Relaxed structures: MgMoN2

A uniaxial stress strained MgMoN2 along [11-20]. Positive strain is tensile. The atoms and the rest of the lattice relaxed, so that the only stress is the imposed one.

MgMoN2 (P63/mmc), -0.8% uniaxial strain along [11-20], relaxed in r2SCAN (VASP):
{"group": "Cmcm", "cell": {"a": 2.888, "b": 5.053, "c": 10.53}, "sites": [["Mg", "4a", 0, 0, 0], ["Mo", "4c", 0, 0.3334, 0.25], ["N", "8f", 0, 0.3332, 0.6271]]}

MgMoN2 (P63/mmc), -0.8% uniaxial strain along [11-20], relaxed in PBEsol (Quantum ESPRESSO):
{"group": "Cmcm", "cell": {"a": 2.873, "b": 5.028, "c": 10.518}, "sites": [["Mg", "4a", 0, 0, 0], ["Mo", "4c", 0, 0.3336, 0.25], ["N", "8f", 0, 0.3331, 0.6282]]}

MgMoN2 (P63/mmc), +0.8% uniaxial strain along [11-20], relaxed in r2SCAN (VASP):
{"group": "Cmcm", "cell": {"a": 2.934, "b": 5.031, "c": 10.51}, "sites": [["Mg", "4a", 0, 0, 0], ["Mo", "4c", 0, 0.3333, 0.75], ["N", "8f", 0, 0.3335, 0.1272]]}

MgMoN2 (P63/mmc), +0.8% uniaxial strain along [11-20], relaxed in PBEsol (Quantum ESPRESSO):
{"group": "Cmcm", "cell": {"a": 2.92, "b": 5.006, "c": 10.497}, "sites": [["Mg", "4a", 0, 0, 0], ["Mo", "4c", 0, 0.3331, 0.75], ["N", "8f", 0, 0.3336, 0.1282]]}

MgMoN2 (P63/mmc), +1.6% uniaxial strain along [11-20], relaxed in r2SCAN (VASP):
{"group": "Cmcm", "cell": {"a": 2.958, "b": 5.02, "c": 10.501}, "sites": [["Mg", "4a", 0, 0, 0], ["Mo", "4c", 0, 0.3333, 0.75], ["N", "8f", 0, 0.3335, 0.1272]]}

MgMoN2 (P63/mmc), +1.6% uniaxial strain along [11-20], relaxed in PBEsol (Quantum ESPRESSO):
{"group": "Cmcm", "cell": {"a": 2.943, "b": 4.995, "c": 10.487}, "sites": [["Mg", "4a", 0, 0, 0], ["Mo", "4c", 0, 0.3329, 0.75], ["N", "8f", 0, 0.3337, 0.1282]]}

MgMoN2 (P63/mmc), +1.6% uniaxial strain along [11-20], other dimensions held, relaxed in r2SCAN (VASP):
{"group": "Cmcm", "cell": {"a": 2.958, "b": 5.042, "c": 10.52}, "sites": [["Mg", "4a", 0, 0, 0], ["Mo", "4c", 0, 0.3334, 0.75], ["N", "8f", 0, 0.3334, 0.1274]]}

MgMoN2 (P63/mmc), +1.6% uniaxial strain along [11-20], other dimensions held, relaxed in PBEsol (Quantum ESPRESSO):
{"group": "Cmcm", "cell": {"a": 2.943, "b": 5.017, "c": 10.507}, "sites": [["Mg", "4a", 0, 0, 0], ["Mo", "4c", 0, 0.3331, 0.75], ["N", "8f", 0, 0.3336, 0.1284]]}
